Relaxed structures: Ba4SiBr4

In Ba4SiBr4, a fraction x of the Si atoms was replaced by Ge. Every composition used one cell of 18 atoms with 2 of these sites, and the atoms and the lattice relaxed.

Ba4SiBr4 (P-1), relaxed in HSE06 (VASP):
{"group": "P-1", "cell": {"a": 4.833, "b": 8.49, "c": 10.616, "alpha": 75.18, "beta": 76.87, "gamma": 73.47}, "sites": [["Ba", "2i", 0.196, 0.8846, 0.7232], ["Ba", "2i", 0.4217, 0.2622, 0.8944], ["Br", "2i", 0.2054, 0.4038, 0.1856], ["Br", "2i", 0.3731, 0.8554, 0.3984], ["Si", "1a", 0, 0, 0]]}

Ba4SiBr4 (P-1), relaxed in PBEsol (VASP):
{"group": "P-1", "cell": {"a": 4.758, "b": 8.314, "c": 10.455, "alpha": 75.35, "beta": 76.87, "gamma": 73.4}, "sites": [["Ba", "2i", 0.1989, 0.8811, 0.7219], ["Ba", "2i", 0.4207, 0.2658, 0.8929], ["Br", "2i", 0.2045, 0.4068, 0.1838], ["Br", "2i", 0.3726, 0.8559, 0.3976], ["Si", "1a", 0, 0, 0]]}

Ba4SiBr4 (P-1), relaxed in r2SCAN (VASP):
{"group": "P-1", "cell": {"a": 4.833, "b": 8.451, "c": 10.609, "alpha": 74.83, "beta": 76.84, "gamma": 73.39}, "sites": [["Ba", "2i", 0.1963, 0.8857, 0.7224], ["Ba", "2i", 0.4207, 0.2654, 0.893], ["Br", "2i", 0.2048, 0.4043, 0.1857], ["Br", "2i", 0.374, 0.8507, 0.4002], ["Si", "1a", 0, 0, 0]]}

Ba8SiGeBr8 (P-1), relaxed in PBEsol (VASP):
{"group": "P-1", "cell": {"a": 8.311, "b": 9.524, "c": 10.46, "alpha": 103.19, "beta": 96.97, "gamma": 106.62}, "sites": [["Ba", "2i", 0.1191, 0.4605, 0.7219], ["Ba", "2i", 0.1193, 0.9603, 0.7213], ["Ba", "2i", 0.266, 0.3438, 0.1071], ["Ba", "2i", 0.2661, 0.8428, 0.107], ["Br", "2i", 0.1438, 0.8849, 0.3973], ["Br", "2i", 0.1438, 0.385, 0.3974], ["Br", "2i", 0.4069, 0.8057, 0.8159], ["Br", "2i", 0.4069, 0.3059, 0.816], ["Ge", "1a", 0, 0, 0], ["Si", "1c", 0, 0.5, 0]]}

Ba8SiGeBr8 (P-1), relaxed in r2SCAN (VASP):
{"group": "P-1", "cell": {"a": 8.447, "b": 9.67, "c": 10.611, "alpha": 103.18, "beta": 97.51, "gamma": 106.62}, "sites": [["Ba", "2i", 0.1144, 0.4594, 0.7224], ["Ba", "2i", 0.1146, 0.9593, 0.722], ["Ba", "2i", 0.2656, 0.3434, 0.107], ["Ba", "2i", 0.2656, 0.8428, 0.1069], ["Br", "2i", 0.1492, 0.3871, 0.4001], ["Br", "2i", 0.1492, 0.887, 0.4], ["Br", "2i", 0.4042, 0.8046, 0.814], ["Br", "2i", 0.4044, 0.3048, 0.8141], ["Ge", "1a", 0, 0, 0], ["Si", "1c", 0, 0.5, 0]]}

Ba4GeBr4 (P-1), relaxed in HSE06 (VASP):
{"group": "P-1", "cell": {"a": 4.844, "b": 8.493, "c": 10.628, "alpha": 75.21, "beta": 76.86, "gamma": 73.44}, "sites": [["Ba", "2i", 0.1965, 0.8843, 0.7224], ["Ba", "2i", 0.4213, 0.2632, 0.8941], ["Br", "2i", 0.2054, 0.4037, 0.1859], ["Br", "2i", 0.3731, 0.8558, 0.3982], ["Ge", "1a", 0, 0, 0]]}

Ba4GeBr4 (P-1), relaxed in PBEsol (VASP):
{"group": "P-1", "cell": {"a": 4.765, "b": 8.309, "c": 10.46, "alpha": 75.47, "beta": 76.86, "gamma": 73.36}, "sites": [["Ba", "2i", 0.1994, 0.8806, 0.7213], ["Ba", "2i", 0.4203, 0.2664, 0.893], ["Br", "2i", 0.2042, 0.4069, 0.1843], ["Br", "2i", 0.3725, 0.8564, 0.3972], ["Ge", "1a", 0, 0, 0]]}

Ba4GeBr4 (P-1), relaxed in r2SCAN (VASP):
{"group": "P-1", "cell": {"a": 4.837, "b": 8.445, "c": 10.612, "alpha": 74.88, "beta": 76.83, "gamma": 73.37}, "sites": [["Ba", "2i", 0.1967, 0.8855, 0.722], ["Ba", "2i", 0.4205, 0.2659, 0.8931], ["Br", "2i", 0.2046, 0.4043, 0.1861], ["Br", "2i", 0.374, 0.8508, 0.4], ["Ge", "1a", 0, 0, 0]]}
